Relaxed structures: PdNi8CuSn2

In PdNi8CuSn2, every Pd atom was replaced by Co, Ag or In. Each began in the structure of PdNi8CuSn2, and the atoms and the lattice relaxed within its symmetry.

PdNi8CuSn2 (P3m1), unstable to distortion according to a learned potential, relaxed in PBEsol:
{"group": "P3m1", "cell": {"a": 4.103, "c": 10.111}, "sites": [["Cu", "1a", 0, 0, 0.9134], ["Ni", "1a", 0, 0, 0.1728], ["Ni", "1a", 0, 0, 0.413], ["Ni", "1b", "1/3", "2/3", 0.2532], ["Ni", "1b", "1/3", "2/3", 0.4923], ["Ni", "1b", "1/3", "2/3", 0.7517], ["Ni", "1c", "2/3", "1/3", 0.089], ["Ni", "1c", "2/3", "1/3", 0.5808], ["Ni", "1c", "2/3", "1/3", 0.8336], ["Pd", "1c", "2/3", "1/3", 0.3343], ["Sn", "1a", 0, 0, 0.6595], ["Sn", "1b", "1/3", "2/3", 0.0064]]}

PdNi8CuSn2 (P3m1), unstable to distortion according to a learned potential, relaxed in r2SCAN+rVV10:
{"group": "P3m1", "cell": {"a": 4.103, "c": 10.102}, "sites": [["Cu", "1a", 0, 0, 0.9132], ["Ni", "1a", 0, 0, 0.172], ["Ni", "1a", 0, 0, 0.4129], ["Ni", "1b", "1/3", "2/3", 0.2536], ["Ni", "1b", "1/3", "2/3", 0.4932], ["Ni", "1b", "1/3", "2/3", 0.7521], ["Ni", "1c", "2/3", "1/3", 0.0885], ["Ni", "1c", "2/3", "1/3", 0.5808], ["Ni", "1c", "2/3", "1/3", 0.8334], ["Pd", "1c", "2/3", "1/3", 0.3341], ["Sn", "1a", 0, 0, 0.6594], ["Sn", "1b", "1/3", "2/3", 0.0067]]}

PdNi8CuSn2 (P3m1), unstable to distortion according to a learned potential, relaxed in HSE06:
{"group": "P3m1", "cell": {"a": 4.121, "c": 10.148}, "sites": [["Cu", "1a", 0, 0, 0.912], ["Ni", "1a", 0, 0, 0.1697], ["Ni", "1a", 0, 0, 0.4134], ["Ni", "1b", "1/3", "2/3", 0.2541], ["Ni", "1b", "1/3", "2/3", 0.496], ["Ni", "1b", "1/3", "2/3", 0.7541], ["Ni", "1c", "2/3", "1/3", 0.0867], ["Ni", "1c", "2/3", "1/3", 0.5809], ["Ni", "1c", "2/3", "1/3", 0.8329], ["Pd", "1c", "2/3", "1/3", 0.3334], ["Sn", "1a", 0, 0, 0.6578], ["Sn", "1b", "1/3", "2/3", 0.0091]]}

PdNi8CuSn2 (P3m1), unstable to distortion according to a learned potential, relaxed in HISS:
{"group": "P3m1", "cell": {"a": 4.103, "c": 10.092}, "sites": [["Cu", "1a", 0, 0, 0.9117], ["Ni", "1a", 0, 0, 0.168], ["Ni", "1a", 0, 0, 0.4135], ["Ni", "1b", "1/3", "2/3", 0.2539], ["Ni", "1b", "1/3", "2/3", 0.4975], ["Ni", "1b", "1/3", "2/3", 0.7544], ["Ni", "1c", "2/3", "1/3", 0.0854], ["Ni", "1c", "2/3", "1/3", 0.582], ["Ni", "1c", "2/3", "1/3", 0.8332], ["Pd", "1c", "2/3", "1/3", 0.3334], ["Sn", "1a", 0, 0, 0.6571], ["Sn", "1b", "1/3", "2/3", 0.0098]]}

CoNi8CuSn2 (P3m1), spin-polarized, unstable to distortion according to a learned potential, relaxed in PBEsol:
{"group": "P3m1", "cell": {"a": 4.056, "c": 10.083}, "sites": [["Co", "1c", "2/3", "1/3", 0.3348], ["Cu", "1a", 0, 0, 0.9115], ["Ni", "1a", 0, 0, 0.1733], ["Ni", "1a", 0, 0, 0.4057], ["Ni", "1b", "1/3", "2/3", 0.2605], ["Ni", "1b", "1/3", "2/3", 0.4918], ["Ni", "1b", "1/3", "2/3", 0.7521], ["Ni", "1c", "2/3", "1/3", 0.0994], ["Ni", "1c", "2/3", "1/3", 0.571], ["Ni", "1c", "2/3", "1/3", 0.8343], ["Sn", "1a", 0, 0, 0.6569], ["Sn", "1b", "1/3", "2/3", 0.0087]]}

CoNi8CuSn2 (P3m1), spin-polarized, unstable to distortion according to a learned potential, relaxed in r2SCAN+rVV10:
{"group": "P3m1", "cell": {"a": 4.062, "c": 10.085}, "sites": [["Co", "1c", "2/3", "1/3", 0.3341], ["Cu", "1a", 0, 0, 0.9117], ["Ni", "1a", 0, 0, 0.1716], ["Ni", "1a", 0, 0, 0.4061], ["Ni", "1b", "1/3", "2/3", 0.2609], ["Ni", "1b", "1/3", "2/3", 0.4937], ["Ni", "1b", "1/3", "2/3", 0.7516], ["Ni", "1c", "2/3", "1/3", 0.0987], ["Ni", "1c", "2/3", "1/3", 0.571], ["Ni", "1c", "2/3", "1/3", 0.8348], ["Sn", "1a", 0, 0, 0.6576], ["Sn", "1b", "1/3", "2/3", 0.0081]]}

AgNi8CuSn2 (P3m1), unstable to distortion according to a learned potential, relaxed in PBEsol:
{"group": "P3m1", "cell": {"a": 4.124, "c": 10.123}, "sites": [["Ag", "1c", "2/3", "1/3", 0.3343], ["Cu", "1a", 0, 0, 0.9134], ["Ni", "1a", 0, 0, 0.17], ["Ni", "1a", 0, 0, 0.4138], ["Ni", "1b", "1/3", "2/3", 0.2526], ["Ni", "1b", "1/3", "2/3", 0.4952], ["Ni", "1b", "1/3", "2/3", 0.7514], ["Ni", "1c", "2/3", "1/3", 0.0861], ["Ni", "1c", "2/3", "1/3", 0.5837], ["Ni", "1c", "2/3", "1/3", 0.8337], ["Sn", "1a", 0, 0, 0.6599], ["Sn", "1b", "1/3", "2/3", 0.0059]]}

AgNi8CuSn2 (P3m1), unstable to distortion according to a learned potential, relaxed in r2SCAN+rVV10:
{"group": "P3m1", "cell": {"a": 4.123, "c": 10.12}, "sites": [["Ag", "1c", "2/3", "1/3", 0.3342], ["Cu", "1a", 0, 0, 0.9133], ["Ni", "1a", 0, 0, 0.1696], ["Ni", "1a", 0, 0, 0.414], ["Ni", "1b", "1/3", "2/3", 0.2527], ["Ni", "1b", "1/3", "2/3", 0.4958], ["Ni", "1b", "1/3", "2/3", 0.7517], ["Ni", "1c", "2/3", "1/3", 0.0857], ["Ni", "1c", "2/3", "1/3", 0.5836], ["Ni", "1c", "2/3", "1/3", 0.8335], ["Sn", "1a", 0, 0, 0.6599], ["Sn", "1b", "1/3", "2/3", 0.006]]}

AgNi8CuSn2 (P3m1), unstable to distortion according to a learned potential, relaxed in HSE06:
{"group": "P3m1", "cell": {"a": 4.145, "c": 10.17}, "sites": [["Ag", "1c", "2/3", "1/3", 0.3335], ["Cu", "1a", 0, 0, 0.9123], ["Ni", "1a", 0, 0, 0.1679], ["Ni", "1a", 0, 0, 0.4151], ["Ni", "1b", "1/3", "2/3", 0.2526], ["Ni", "1b", "1/3", "2/3", 0.4981], ["Ni", "1b", "1/3", "2/3", 0.7535], ["Ni", "1c", "2/3", "1/3", 0.0834], ["Ni", "1c", "2/3", "1/3", 0.5841], ["Ni", "1c", "2/3", "1/3", 0.8328], ["Sn", "1a", 0, 0, 0.6586], ["Sn", "1b", "1/3", "2/3", 0.0082]]}

AgNi8CuSn2 (P3m1), unstable to distortion according to a learned potential, relaxed in HISS:
{"group": "P3m1", "cell": {"a": 4.129, "c": 10.114}, "sites": [["Ag", "1c", "2/3", "1/3", 0.3334], ["Cu", "1a", 0, 0, 0.9119], ["Ni", "1a", 0, 0, 0.1662], ["Ni", "1a", 0, 0, 0.4152], ["Ni", "1b", "1/3", "2/3", 0.2525], ["Ni", "1b", "1/3", "2/3", 0.4997], ["Ni", "1b", "1/3", "2/3", 0.7543], ["Ni", "1c", "2/3", "1/3", 0.082], ["Ni", "1c", "2/3", "1/3", 0.585], ["Ni", "1c", "2/3", "1/3", 0.8328], ["Sn", "1a", 0, 0, 0.6579], ["Sn", "1b", "1/3", "2/3", 0.0092]]}

InNi8CuSn2 (P3m1), unstable to distortion according to a learned potential, relaxed in PBEsol:
{"group": "P3m1", "cell": {"a": 4.149, "c": 10.157}, "sites": [["Cu", "1a", 0, 0, 0.914], ["In", "1c", "2/3", "1/3", 0.3343], ["Ni", "1a", 0, 0, 0.1665], ["Ni", "1a", 0, 0, 0.4148], ["Ni", "1b", "1/3", "2/3", 0.2515], ["Ni", "1b", "1/3", "2/3", 0.4992], ["Ni", "1b", "1/3", "2/3", 0.7498], ["Ni", "1c", "2/3", "1/3", 0.0843], ["Ni", "1c", "2/3", "1/3", 0.5854], ["Ni", "1c", "2/3", "1/3", 0.8346], ["Sn", "1a", 0, 0, 0.6617], ["Sn", "1b", "1/3", "2/3", 0.004]]}

InNi8CuSn2 (P3m1), unstable to distortion according to a learned potential, relaxed in r2SCAN+rVV10:
{"group": "P3m1", "cell": {"a": 4.146, "c": 10.152}, "sites": [["Cu", "1a", 0, 0, 0.9141], ["In", "1c", "2/3", "1/3", 0.3341], ["Ni", "1a", 0, 0, 0.1666], ["Ni", "1a", 0, 0, 0.415], ["Ni", "1b", "1/3", "2/3", 0.2517], ["Ni", "1b", "1/3", "2/3", 0.4993], ["Ni", "1b", "1/3", "2/3", 0.7499], ["Ni", "1c", "2/3", "1/3", 0.084], ["Ni", "1c", "2/3", "1/3", 0.585], ["Ni", "1c", "2/3", "1/3", 0.8343], ["Sn", "1a", 0, 0, 0.6618], ["Sn", "1b", "1/3", "2/3", 0.0041]]}

InNi8CuSn2 (P3m1), unstable to distortion according to a learned potential, relaxed in HSE06:
{"group": "P3m1", "cell": {"a": 4.165, "c": 10.195}, "sites": [["Cu", "1a", 0, 0, 0.9134], ["In", "1c", "2/3", "1/3", 0.3334], ["Ni", "1a", 0, 0, 0.1657], ["Ni", "1a", 0, 0, 0.415], ["Ni", "1b", "1/3", "2/3", 0.253], ["Ni", "1b", "1/3", "2/3", 0.5008], ["Ni", "1b", "1/3", "2/3", 0.7511], ["Ni", "1c", "2/3", "1/3", 0.0826], ["Ni", "1c", "2/3", "1/3", 0.5845], ["Ni", "1c", "2/3", "1/3", 0.8337], ["Sn", "1a", 0, 0, 0.6606], ["Sn", "1b", "1/3", "2/3", 0.0062]]}

InNi8CuSn2 (P3m1), unstable to distortion according to a learned potential, relaxed in HISS:
{"group": "P3m1", "cell": {"a": 4.144, "c": 10.138}, "sites": [["Cu", "1a", 0, 0, 0.9132], ["In", "1c", "2/3", "1/3", 0.3334], ["Ni", "1a", 0, 0, 0.1649], ["Ni", "1a", 0, 0, 0.415], ["Ni", "1b", "1/3", "2/3", 0.2531], ["Ni", "1b", "1/3", "2/3", 0.5013], ["Ni", "1b", "1/3", "2/3", 0.7515], ["Ni", "1c", "2/3", "1/3", 0.0824], ["Ni", "1c", "2/3", "1/3", 0.5845], ["Ni", "1c", "2/3", "1/3", 0.8339], ["Sn", "1a", 0, 0, 0.6602], ["Sn", "1b", "1/3", "2/3", 0.0066]]}

InNi8CuSn2 (P3m1), held on the lattice of PdNi8CuSn2, relaxed in r2SCAN:
{"group": "P3m1", "cell": {"a": 4.118, "c": 10.142}, "sites": [["Cu", "1a", 0, 0, 0.9138], ["In", "1c", "2/3", "1/3", 0.3341], ["Ni", "1a", 0, 0, 0.1667], ["Ni", "1a", 0, 0, 0.4155], ["Ni", "1b", "1/3", "2/3", 0.2512], ["Ni", "1b", "1/3", "2/3", 0.4993], ["Ni", "1b", "1/3", "2/3", 0.7502], ["Ni", "1c", "2/3", "1/3", 0.0844], ["Ni", "1c", "2/3", "1/3", 0.5846], ["Ni", "1c", "2/3", "1/3", 0.8343], ["Sn", "1a", 0, 0, 0.662], ["Sn", "1b", "1/3", "2/3", 0.004]]}

InNi8CuSn2 (P3m1), held on the lattice of PdNi8CuSn2, relaxed in PBEsol:
{"group": "P3m1", "cell": {"a": 4.103, "c": 10.111}, "sites": [["Cu", "1a", 0, 0, 0.9137], ["In", "1c", "2/3", "1/3", 0.3342], ["Ni", "1a", 0, 0, 0.1666], ["Ni", "1a", 0, 0, 0.4154], ["Ni", "1b", "1/3", "2/3", 0.251], ["Ni", "1b", "1/3", "2/3", 0.4991], ["Ni", "1b", "1/3", "2/3", 0.75], ["Ni", "1c", "2/3", "1/3", 0.0848], ["Ni", "1c", "2/3", "1/3", 0.5847], ["Ni", "1c", "2/3", "1/3", 0.8346], ["Sn", "1a", 0, 0, 0.662], ["Sn", "1b", "1/3", "2/3", 0.0038]]}

InNi8CuSn2 (P3m1), held on the lattice of PdNi8CuSn2, relaxed in r2SCAN+rVV10:
{"group": "P3m1", "cell": {"a": 4.103, "c": 10.102}, "sites": [["Cu", "1a", 0, 0, 0.9139], ["In", "1c", "2/3", "1/3", 0.3341], ["Ni", "1a", 0, 0, 0.1666], ["Ni", "1a", 0, 0, 0.4155], ["Ni", "1b", "1/3", "2/3", 0.2512], ["Ni", "1b", "1/3", "2/3", 0.4993], ["Ni", "1b", "1/3", "2/3", 0.7501], ["Ni", "1c", "2/3", "1/3", 0.0845], ["Ni", "1c", "2/3", "1/3", 0.5845], ["Ni", "1c", "2/3", "1/3", 0.8344], ["Sn", "1a", 0, 0, 0.6621], ["Sn", "1b", "1/3", "2/3", 0.0039]]}

InNi8CuSn2 (P3m1), held on the lattice of PdNi8CuSn2, relaxed in HSE06:
{"group": "P3m1", "cell": {"a": 4.121, "c": 10.148}, "sites": [["Cu", "1a", 0, 0, 0.9133], ["In", "1c", "2/3", "1/3", 0.3334], ["Ni", "1a", 0, 0, 0.1658], ["Ni", "1a", 0, 0, 0.4154], ["Ni", "1b", "1/3", "2/3", 0.2526], ["Ni", "1b", "1/3", "2/3", 0.5006], ["Ni", "1b", "1/3", "2/3", 0.7511], ["Ni", "1c", "2/3", "1/3", 0.0831], ["Ni", "1c", "2/3", "1/3", 0.5841], ["Ni", "1c", "2/3", "1/3", 0.8338], ["Sn", "1a", 0, 0, 0.661], ["Sn", "1b", "1/3", "2/3", 0.0058]]}

InNi8CuSn2 (P3m1), held on the lattice of PdNi8CuSn2, relaxed in HISS:
{"group": "P3m1", "cell": {"a": 4.103, "c": 10.092}, "sites": [["Cu", "1a", 0, 0, 0.9132], ["In", "1c", "2/3", "1/3", 0.3334], ["Ni", "1a", 0, 0, 0.165], ["Ni", "1a", 0, 0, 0.4153], ["Ni", "1b", "1/3", "2/3", 0.2528], ["Ni", "1b", "1/3", "2/3", 0.5011], ["Ni", "1b", "1/3", "2/3", 0.7514], ["Ni", "1c", "2/3", "1/3", 0.0828], ["Ni", "1c", "2/3", "1/3", 0.5842], ["Ni", "1c", "2/3", "1/3", 0.834], ["Sn", "1a", 0, 0, 0.6605], ["Sn", "1b", "1/3", "2/3", 0.0063]]}
